Relaxed structures: Co3AgCu3

In Co3AgCu3, every Cu atom was replaced by Al, Ru or Au. Each began in the structure of Co3AgCu3, and the atoms and the lattice relaxed within its symmetry.

Co3AgAl3 (I4mm), held on the lattice of Co3AgCu3, spin-polarized, relaxed in PBEsol (VASP):
{"group": "I4mm", "cell": {"a": 2.568, "c": 24.918}, "sites": [["Ag", "2a", 0, 0, 0.1366], ["Al", "2a", 0, 0, 0.305], ["Al", "2a", 0, 0, 0.5512], ["Al", "2a", 0, 0, 0.7219], ["Co", "2a", 0, 0, 0.4285], ["Co", "2a", 0, 0, 0.8675], ["Co", "2a", 0, 0, 0.9893]]}
